Tetragonal LaZrPd2 from first principles

This crystal was derived from LaScPd2 (P4/mmm) by replacing Sc by Zr.

How was it computed?
The geometry is from r2SCAN (500 eV cutoff) under symmetry constraints. Values from PBEsol follow a separate relaxation.

Computing times, on virtual CPUs of a shared Intel Xeon server
Method | k-points | One run
r2SCAN | 10×10×5 | 65 s on 1 CPU
PBEsol | 10×10×5 | 51 s on 1 CPU
r2SCAN+SOC | 10×10×5 | 2 min on 1 CPU
HSE06 | 8×8×4 | 2 min on 2 CPUs
One run is the wall time to compute the 4-atom cell from scratch, at fixed geometry with those k-points, plus any analysis of its bands, orbitals and charges, which differs between methods.

The plasma energy is the unscreened one, from the bands' slopes on the Fermi surface, which was sampled on a fine grid of its own, and not on the k-mesh. It is not the plasmon's energy, which is shifted by transitions between bands. Among metals that have been measured, Drude fits to optical data mostly come within 10% of such values for simple and noble metals. They are up to about 40% lower for transition metals and their compounds, and lower still for strongly correlated ones. The mean over directions is a root mean square. The product ρλ of resistivity and mean free path follows from the Fermi surface alone, which was sampled on a fine grid of its own, and not on the k-mesh. It assumes one mean free path λ for all electrons, and gives neither ρ nor λ by itself. The smaller it is, the less resistivity a thin film's or wire's surfaces add. As a guide to real films it is rough: among metals that have been measured, fits to resistivity against thickness match it for some, and are larger for most, at times tenfold. The mean over directions is a harmonic one, and can be far from the value in any one direction: here the values in the basal plane and along c differ by a factor of up to 1.6.

What does the calculation predict?
Property | r2SCAN | PBEsol
Formation energy (eV/atom) | −0.686 | −0.648
Volume per atom (Å³) | 21.55 | 20.79
Drude plasma energy (mean over directions), in eV | 4.90 | 5.09
Resistivity times mean free path, ρλ (mean over directions), in 10⁻¹⁶ Ω m² | 10.7 | 9.3

It has no band gap in r2SCAN, and the states at the Fermi level are mainly La d and Zr d. It has none in HSE06 either.

What is known of its stability?
At 0 K, PBEsol finds an imaginary vibration in a supercell of 128 atoms, which may only come from too few k-points.

Where are the atoms?
The crystal is tetragonal (P4/mmm). Its primitive cell in fractional coordinates:
a, b, c = 3.402, 3.402, 7.446 Å; α, β, γ = 90°, 90°, 90°
Zr 0 0 0.5
Pd 0.5 0.5 0.3025
Pd 0.5 0.5 0.6975
La 0 0 0